Y2Rh4AlGa3 (Amm2)

Y2Rh4AlGa3 was derived from YRh2Ga2 (I4/mmm) by replacing 25% of the Ga by Al in an ordered pattern.

Our DFT code relaxed the cell in r2SCAN, with our DFT code's soft PAW datasets, plane waves to 500 eV, Gaussian smearing of 0.1 eV. A copy was also relaxed with PBEsol (our DFT code) and the machine-learned potential PET-MAD-S 1.6.

Computing times, on virtual CPUs of a shared AMD EPYC server
Method | k-points | One run
r2SCAN (our DFT code) | 6×6×5 | 89 s on 1 CPU
PBEsol (our DFT code) | 6×6×5 | 58 s on 1 CPU
rSCAN (VASP) | 6×6×5 | not given
PET-MAD-S 1.6 | n/a | under 1 s on 1 CPU
One run is the wall time to compute the 10-atom cell from scratch, at fixed geometry with those k-points, plus any analysis of its bands, orbitals and charges, which differs between methods.

The density of states is a broadened average over interpolated bands, and can be 20% or more from the value at the Fermi level itself.

Property | Method and value
Formation energy (eV/atom) | r2SCAN gives −0.907, PBEsol gives −0.821, PET-MAD-S 1.6 gives −0.920
Volume per atom (Å³) | r2SCAN gives 17.66, PBEsol gives 17.33, PET-MAD-S 1.6 gives 17.57
Bulk modulus (GPa) | PBEsol gives 131, PET-MAD-S 1.6 gives 127
Density of states within 0.4 eV of E_F (states/eV per atom) | r2SCAN gives 0.45, PBEsol gives 0.48
Shear modulus (GPa) | PBEsol gives 44, PET-MAD-S 1.6 gives 49
Debye temperature from elasticity (K) | PBEsol gives 303, PET-MAD-S 1.6 gives 320

It has no band gap in r2SCAN, and the states at the Fermi level are mainly Y d, Rh d and Ga p.

At 0 K, r2SCAN finds no imaginary vibration at the zone centre. Its r2SCAN energy of mixing from YRh2Ga2 and YRh2Al2 in the I4/mmm structure is −5 meV/atom.

data_Y2Rh4AlGa3
_symmetry_space_group_name_H-M 'Amm2'
_symmetry_Int_Tables_number 38
_cell_length_a 5.968
_cell_length_b 5.974
_cell_length_c 9.906
_cell_angle_alpha 90
_cell_angle_beta 90
_cell_angle_gamma 90
loop_
_atom_site_label
_atom_site_fract_x
_atom_site_fract_y
_atom_site_fract_z
Al1 0 0 0.6372
Ga1 0.5 0 0.1216
Ga2 0 0 0.378
Ga3 0.5 0 0.8691
Y1 0 0 0.9946
Y2 0.5 0 0.5036
Rh1 0.25 0.2456 0.249